Tetragonal LiScRu2O6 from first principles

LiScRu2O6 was built from KScRu2O6 (I-42m; itself made from SrRuO3 by substitution) by replacing K by Li.

PBEsol: plane-wave DFT (Quantum ESPRESSO), gave the structure
SevenNet-l3i5: machine-learned potential, relaxed for itself

Computing times, on virtual CPUs of a shared server
Method | k-points | One run
PBEsol (Quantum ESPRESSO) | 8×8×8 | 1.7 min on 4 CPUs
r2SCAN (VASP) | 8×8×8 | not given
SevenNet-l3i5 | n/a | under 1 s on 1 CPU
One run is the wall time to compute the 10-atom cell from scratch, at fixed geometry with those k-points, plus any analysis of its bands, orbitals and charges, which differs between methods.

A machine-learned potential finds that this structure, once disturbed, distorts and gains at least 117 meV per atom.

The crystal is tetragonal (I-42m). Its primitive cell in JSON:
{"lattice_angstrom": [[-2.701, 2.701, 3.6622], [2.701, -2.701, 3.6622], [2.701, 2.701, -3.6622]], "species": ["O", "O", "O", "O", "O", "O", "Li", "Sc", "Ru", "Ru"], "fractional": [[0.0646, 0.0646, 0.6697], [0.6051, 0.9354, 0.0], [0.9354, 0.6051, 0.0], [0.3949, 0.3949, 0.3303], [0.0, 0.5, 0.5], [0.5, 0.0, 0.5], [0.5, 0.5, 0.0], [0.0, 0.0, 0.0], [0.75, 0.25, 0.5], [0.25, 0.75, 0.5]]}

Li has 4 O at 2.35 Å; Sc has 4 O at 2.10 Å; Ru has 6 O at 1.83 to 2.02 Å.

Property | Method and value
Formation energy (eV/atom) | PBEsol gives −1.644, SevenNet-l3i5 gives −1.531
Volume per atom (Å³) | PBEsol gives 10.69, SevenNet-l3i5 gives 11.08

It has no band gap in PBEsol.

At 0 K, SevenNet-l3i5 finds it unstable, with imaginary vibration at the zone centre (down to 246i cm⁻¹).